Y2SnTe4 (P-1)

This crystal was derived from Y2SnTe4 (C2/m) by rearranging the Y and Sn atoms into a pattern of space group P-1.

Method
We optimised the atoms and lattice with plane-wave HSE06 in VASP, keeping the symmetry. We then ran the hybrid PBE0 (VASP) on the result. For comparison we relaxed it with r2SCAN (VASP) and the machine-learned potential PET-OMAD-S.

Computing times, on virtual CPUs of a shared Intel Xeon server
Method | k-points | One run
HSE06 (VASP) | 2×2×2 | 10 min on 16 CPUs
r2SCAN (VASP) | 4×4×3 | 3.4 min on 12 CPUs
PBE0 (VASP) | 2×2×2 | 5.9 min on 16 CPUs
PET-OMAD-S | n/a | under 1 s on 1 CPU
One run is the wall time to compute the 14-atom cell from scratch, at fixed geometry with those k-points, plus any analysis of its bands, orbitals and charges, which differs between methods. Semilocal runs correct the energies, forces and stresses of HSE06 (VASP) for a coarse k-mesh, and a single run's time leaves them out.

Spin-orbit coupling is left out of the properties listed below, though the crystal holds Te. PBE0 is a global hybrid on PBE. PBE0 typically makes a semiconductor's gap 0.5 eV too wide. The HSE06 k-mesh is coarse, which can put its gap about 0.05 eV off.

Properties
Property | Method and value
Band gap (eV) | HSE06 gives 1.18, r2SCAN gives 0.92, PBE0 gives 1.82
Formation energy (eV/atom) | HSE06 gives −1.245, r2SCAN gives −1.252, PET-OMAD-S gives −1.055
Volume per atom (Å³) | HSE06 gives 34.90, r2SCAN gives 35.12, PET-OMAD-S gives 33.25
Bulk modulus (GPa) | PET-OMAD-S gives 33
Harmonic-mean electron mass (m_e) | r2SCAN gives 0.508

In HSE06 the gap is indirect; the valence edge is mainly Te p and Sn s.

Stability
At 0 K, PET-OMAD-S finds no imaginary vibration at the zone centre. In HSE06 another ordering, of space group P-1, lies 6 meV/atom lower.

Structure
Triclinic, P-1 (No. 2), with a = 8.302 Å, b = 8.437 Å, c = 8.888 Å, α = 107.2°, β = 104.6°, γ = 114.5°
Y 2i (0.008, 0.484, 0.755), 2i (0.260, 0.231, 0.246)
Sn 2i (0.502, 0.046, 0.739)
Te 2i (0.280, 0.518, 0.083), 2i (0.805, 0.043, 0.587), 2i (0.285, 0.540, 0.567), 2i (0.817, 0.070, 0.096)